Relaxed structures: La2Sb

Biaxial strain was applied to La2Sb in the (001) plane. Positive strain is tensile. The atoms and the rest of the lattice relaxed, so that the only stress is the imposed one.

La2Sb (I4/mmm), relaxed in PBE (CP2K):
{"group": "I4/mmm", "cell": {"a": 4.696, "c": 18.311}, "sites": [["La", "4c", 0, 0.5, 0], ["La", "4e", 0, 0, 0.3207], ["Sb", "4e", 0, 0, 0.1381]]}

La2Sb (I4/mmm), -0.8% biaxial strain in the (001) plane, relaxed in PBEsol (VASP):
{"group": "I4/mmm", "cell": {"a": 4.536, "c": 18.099}, "sites": [["La", "4c", 0, 0.5, 0], ["La", "4e", 0, 0, 0.32], ["Sb", "4e", 0, 0, 0.1373]]}

La2Sb (I4/mmm), -0.8% biaxial strain in the (001) plane, relaxed in PBE (CP2K):
{"group": "I4/mmm", "cell": {"a": 4.658, "c": 18.399}, "sites": [["La", "4c", 0, 0.5, 0], ["La", "4e", 0, 0, 0.3202], ["Sb", "4e", 0, 0, 0.138]]}

La2Sb (I4/mmm), +0.8% biaxial strain in the (001) plane, relaxed in PBEsol (VASP):
{"group": "I4/mmm", "cell": {"a": 4.609, "c": 17.92}, "sites": [["La", "4c", 0, 0.5, 0], ["La", "4e", 0, 0, 0.3213], ["Sb", "4e", 0, 0, 0.1376]]}

La2Sb (I4/mmm), +0.8% biaxial strain in the (001) plane, relaxed in PBE (CP2K):
{"group": "I4/mmm", "cell": {"a": 4.733, "c": 18.22}, "sites": [["La", "4c", 0, 0.5, 0], ["La", "4e", 0, 0, 0.3213], ["Sb", "4e", 0, 0, 0.1382]]}

La2Sb (I4/mmm), +1.6% biaxial strain in the (001) plane, relaxed in PBEsol (VASP):
{"group": "I4/mmm", "cell": {"a": 4.646, "c": 17.829}, "sites": [["La", "4c", 0, 0.5, 0], ["La", "4e", 0, 0, 0.3219], ["Sb", "4e", 0, 0, 0.1376]]}

La2Sb (I4/mmm), +1.6% biaxial strain in the (001) plane, relaxed in PBE (CP2K):
{"group": "I4/mmm", "cell": {"a": 4.771, "c": 18.127}, "sites": [["La", "4c", 0, 0.5, 0], ["La", "4e", 0, 0, 0.3218], ["Sb", "4e", 0, 0, 0.1382]]}

La2Sb (I4/mmm), +1.6% biaxial strain in the (001) plane, other dimensions held, relaxed in PBEsol (VASP):
{"group": "I4/mmm", "cell": {"a": 4.646, "c": 18.009}, "sites": [["La", "4c", 0, 0.5, 0], ["La", "4e", 0, 0, 0.3215], ["Sb", "4e", 0, 0, 0.1375]]}

La2Sb (I4/mmm), +1.6% biaxial strain in the (001) plane, other dimensions held, relaxed in PBE (CP2K):
{"group": "I4/mmm", "cell": {"a": 4.771, "c": 18.311}, "sites": [["La", "4c", 0, 0.5, 0], ["La", "4e", 0, 0, 0.3214], ["Sb", "4e", 0, 0, 0.1381]]}
